Orthorhombic Ni3B2MnO8 from first principles

The starting structure is that of Mg3B2TiO8 (Pmc21), with Mg replaced by Ni, and Ti replaced by Mn.

Method
VASP relaxed the atoms and the lattice in PBE+U, with PBE PAW potentials (B, O, Mn_pv, Ni_pv), a 520 eV cutoff, Gaussian smearing of 0.05 eV, U = 3.9 eV on Mn d, U = 6.2 eV on Ni d and 7×3×3 k-points along the computed cell's own vectors. r2SCAN was run once at that geometry, with no U, from the same starting spins. The spins are collinear and spin–orbit coupling is left out, so no moment has an orbital part. An atom's moment is the part within a sphere round it, so the atoms' moments needn't add up to the cell's. In a test, such moments on V to Ni lay typically 0.2 to 0.4 μB from measured ordered moments. In a test, a search of spin orders like the one below ended with antiparallel spins for three in four known antiferromagnets, and with parallel ones for seven in eight ferromagnets.

Computing times, on virtual CPUs of a shared Intel Xeon server
Method | k-points | Work | Runs | Total CPU time
PBE+U (VASP) | 7×3×3 | 1 cell of 28 atoms, relaxed | 10 | 6.3 h
r2SCAN (VASP) | 7×3×3 | 1 cell of 28 atoms, fixed geometry | 1 | 82 min
A total includes any relaxation, mostly from another method's geometry, and further runs for band edges, spin states, other properties or references, whose cells and meshes can differ.

The PBE+U formation energy is against the pure elements, each relaxed by the same method but with no U on Mn or Ni. It includes the fitted corrections of Wang et al. (2021) that the Materials Project uses: −0.687 eV for each O, −1.668 eV for each Mn and −2.541 eV for each Ni. In a test on known compounds, such values lay typically 0.05 eV per atom from measured enthalpies, and over 0.18 in one case of ten. It doesn't show whether the crystal is stable against other compounds.

Structure
The crystal is orthorhombic, Pmc21 (No. 26), with a = 3.074 Å, b = 9.432 Å, c = 9.255 Å. These and the sites are of the conventional cell, and the computed one has 28 atoms.

Element | Site | Position | Spin moment in PBE+U (μB) | Spin moment in r2SCAN (μB)
B | 2b | 1/2, 0.6237, 0.1601 | 0.02 | 0.02
B | 2a | 0, 0.1187, 0.3348 | 0.02 | 0.02
O | 2b | 1/2, 0.4941, 0.2398 | 0.01 | 0.06
O | 2a | 0, 0.0038, 0.7548 | 0.07 | 0.12
O | 2b | 1/2, 0.6176, 0.0137 | 0.03 | 0.09
O | 2a | 0, 0.1220, 0.4796 | −0.02 | 0.04
O | 2a | 0, 0.3692, 0.0055 | −0.11 | 0.01
O | 2b | 1/2, 0.1411, 0.0197 | 0.02 | 0.14
O | 2a | 0, 0.2539, 0.2598 | −0.05 | 0.01
O | 2b | 1/2, 0.2494, 0.7338 | 0.06 | 0.11
Mn | 2b | 1/2, 0.3109, 0.1212 | 3.48 | 3.22
Ni | 2a | 0, 0.4441, 0.3928 | 1.78 | 1.65
Ni | 2b | 1/2, 0.0577, 0.6088 | 1.78 | 1.65
Ni | 2a | 0, 0.1865, 0.8755 | 1.79 | 1.68

Results
Property | Method and value
Net spin moment of the 28-atom cell | PBE+U gives 18.00 μB, r2SCAN gives 18.00 μB
Formation energy | PBE+U gives −1.954 eV/atom
Volume | PBE+U gives 9.58 Å³ per atom

In PBE+U the state given has parallel spins, and a gap at the computed k-points. Its spins started with sizes of 5 μB on Mn and 3 μB on Ni. The crystal was first relaxed from a start with parallel spins, and two other patterns of signs were then tried at that geometry. The first state is the one given. The nearest other had antiparallel spins that don't cancel, with a net moment of 2.00 μB for this cell, and lay within 1 meV per atom of Mn or Ni of it, above or below. So small a difference leaves the true order open. The relaxation kept the symmetry of the atoms and their starting spins. Any distortions of under 0.02 Å were then averaged out.